Crystal record: MgIn2SeS2Te (P1)

This crystal was modelled from MgGa2Se3Te (P1) by replacing 66.7% of the Se by S in an ordered pattern, then replacing Ga by In.

r2SCAN: meta-GGA DFT (our DFT code), gave the structure
HSE06: hybrid DFT (our DFT code), at the r2SCAN geometry
PBEsol: plane-wave DFT (our DFT code), relaxed for itself

Computing times, on virtual CPUs of a shared AMD EPYC server
Method | k-points | One run
r2SCAN (our DFT code) | 5×5×5 | 2.5 min on 1 CPU
PBEsol (our DFT code) | 5×5×5 | 91 s on 1 CPU
mBJ (VASP) | 5×5×5 | not given
TASK (VASP) | 5×5×5 | not given
SOGGA11-X (VASP) | 3×3×3 | not given
HSE06 (our DFT code) | 3×3×3 | 96 s on 1 CPU
One run is the wall time to compute the 7-atom cell from scratch, at fixed geometry with those k-points, plus any analysis of its bands, orbitals and charges, which differs between methods.

Spin-orbit coupling is left out of the properties listed below, though the crystal holds Te. The formation energy's elemental references include the S8 molecule.

The crystal is triclinic (P1). Its primitive cell in JSON:
{"lattice_angstrom": [[-0.1684, 0.0203, 5.851], [6.0123, 0.0073, -0.0465], [-2.7941, 5.7749, -2.8268]], "species": ["Mg", "In", "In", "Se", "S", "S", "Te"], "fractional": [[0.0033, 0.0111, 0.0177], [0.2188, 0.7419, 0.4788], [0.4795, 0.509, 0.994], [0.0834, 0.6186, 0.7403], [0.3539, 0.385, 0.2465], [0.8543, 0.8713, 0.2447], [0.6287, 0.1418, 0.7062]]}

At 0 K, r2SCAN finds no imaginary vibration at the zone centre.

Property | Method and value
Band gap (eV) | r2SCAN gives 1.80, HSE06 gives 2.20, PBEsol gives 1.25
Formation energy (eV/atom) | r2SCAN gives −0.891, PBEsol gives −0.683
Volume per atom (Å³) | r2SCAN gives 29.08, PBEsol gives 28.08
Mean static permittivity | r2SCAN gives 9.0
Bulk modulus (GPa) | PBEsol gives 29

In r2SCAN the gap is direct; the valence edge is mainly Te p and Se p. SOGGA11-X typically makes a semiconductor's gap 1.6 eV too wide. The hybrid SOGGA11-X in the program VASP disagrees on the band gap, giving 3.83 eV.